Relaxed structures: InGaAl2O6

Biaxial strain was applied to InGaAl2O6 in the (010) plane. Positive strain is tensile. Indices refer to the conventional cell of the ordered crystal (Cm). The atoms and the rest of the lattice relaxed, so that the only stress is the imposed one.

InGaAl2O6 (Cm), -1% biaxial strain in the (010) plane, relaxed in PBEsol:
{"group": "Cm", "cell": {"a": 12.316, "b": 3.103, "c": 5.78, "beta": 102.58}, "sites": [["Al", "2a", 0.0943, 0, 0.797], ["Al", "2a", 0.4152, 0.5, 0.2095], ["Ga", "2a", 0.1532, 0.5, 0.3066], ["In", "2a", 0.3452, 0, 0.6825], ["O", "2a", 0.0221, 0.5, 0.7558], ["O", "2a", 0.1548, 0, 0.1036], ["O", "2a", 0.1647, 0, 0.5559], ["O", "2a", 0.3241, 0.5, 0.4121], ["O", "2a", 0.3371, 0.5, 0.9192], ["O", "2a", 0.4893, 0, 0.2576]]}

InGaAl2O6 (Cm), -2% biaxial strain in the (010) plane, relaxed in PBEsol:
{"group": "Cm", "cell": {"a": 12.192, "b": 3.125, "c": 5.721, "beta": 102.58}, "sites": [["Al", "2a", 0.0937, 0, 0.7964], ["Al", "2a", 0.4161, 0.5, 0.2102], ["Ga", "2a", 0.1539, 0.5, 0.3054], ["In", "2a", 0.3447, 0, 0.6841], ["O", "2a", 0.0223, 0.5, 0.7567], ["O", "2a", 0.1558, 0, 0.1036], ["O", "2a", 0.1638, 0, 0.5539], ["O", "2a", 0.3246, 0.5, 0.414], ["O", "2a", 0.3358, 0.5, 0.9193], ["O", "2a", 0.4892, 0, 0.2563]]}

InGaAl2O6 (Cm), -3% biaxial strain in the (010) plane, relaxed in PBEsol:
{"group": "Cm", "cell": {"a": 12.067, "b": 3.148, "c": 5.663, "beta": 102.58}, "sites": [["Al", "2a", 0.0928, 0, 0.7954], ["Al", "2a", 0.4172, 0.5, 0.2112], ["Ga", "2a", 0.1547, 0.5, 0.3037], ["In", "2a", 0.3441, 0, 0.6861], ["O", "2a", 0.0225, 0.5, 0.7575], ["O", "2a", 0.157, 0, 0.1032], ["O", "2a", 0.1628, 0, 0.5515], ["O", "2a", 0.3252, 0.5, 0.4164], ["O", "2a", 0.3345, 0.5, 0.9198], ["O", "2a", 0.4892, 0, 0.255]]}

InGaAl2O6 (Cm), -3% biaxial strain in the (010) plane, other dimensions held, relaxed in PBEsol:
{"group": "Cm", "cell": {"a": 12.067, "b": 3.083, "c": 5.663, "beta": 102.58}, "sites": [["Al", "2a", 0.0947, 0, 0.796], ["Al", "2a", 0.4158, 0.5, 0.2103], ["Ga", "2a", 0.1551, 0.5, 0.3043], ["In", "2a", 0.3444, 0, 0.6871], ["O", "2a", 0.0218, 0.5, 0.7572], ["O", "2a", 0.1591, 0, 0.1025], ["O", "2a", 0.163, 0, 0.5506], ["O", "2a", 0.3256, 0.5, 0.4169], ["O", "2a", 0.3305, 0.5, 0.922], ["O", "2a", 0.49, 0, 0.253]]}
